Relaxed structures: YSc7N8

In YSc7N8, every Sc atom was replaced by Al, Ga or In. Each began in the structure of YSc7N8, and the atoms and the lattice relaxed within its symmetry.

YSc7N8 (Cmmm), relaxed in PBEsol (VASP):
{"group": "Cmmm", "cell": {"a": 6.399, "b": 9.048, "c": 6.404}, "sites": [["N", "4i", 0, 0.2515, 0], ["N", "4j", 0, 0.2433, 0.5], ["N", "8o", 0.2449, 0, 0.2431], ["Sc", "2a", 0, 0, 0], ["Sc", "2b", 0, 0.5, 0], ["Sc", "2d", 0, 0, 0.5], ["Sc", "8m", 0.25, 0.25, 0.2467], ["Y", "2c", 0, 0.5, 0.5]]}

YGa7N8 (Cmmm), unstable to distortion according to a learned potential, relaxed in PBEsol (VASP):
{"group": "Cmmm", "cell": {"a": 6.134, "b": 8.545, "c": 6.152}, "sites": [["Ga", "2a", 0, 0, 0], ["Ga", "2b", 0, 0.5, 0], ["Ga", "2d", 0, 0, 0.5], ["Ga", "8m", 0.25, 0.25, 0.2417], ["N", "4i", 0, 0.2576, 0], ["N", "4j", 0, 0.2328, 0.5], ["N", "8o", 0.2386, 0, 0.2339], ["Y", "2c", 0, 0.5, 0.5]]}

YIn7N8 (Cmmm), held on the lattice of YSc7N8, relaxed in PBEsol (VASP):
{"group": "Cmmm", "cell": {"a": 6.399, "b": 9.048, "c": 6.404}, "sites": [["In", "2a", 0, 0, 0], ["In", "2b", 0, 0.5, 0], ["In", "2d", 0, 0, 0.5], ["In", "8m", 0.25, 0.25, 0.2481], ["N", "4i", 0, 0.2528, 0], ["N", "4j", 0, 0.2445, 0.5], ["N", "8o", 0.2464, 0, 0.2454], ["Y", "2c", 0, 0.5, 0.5]]}
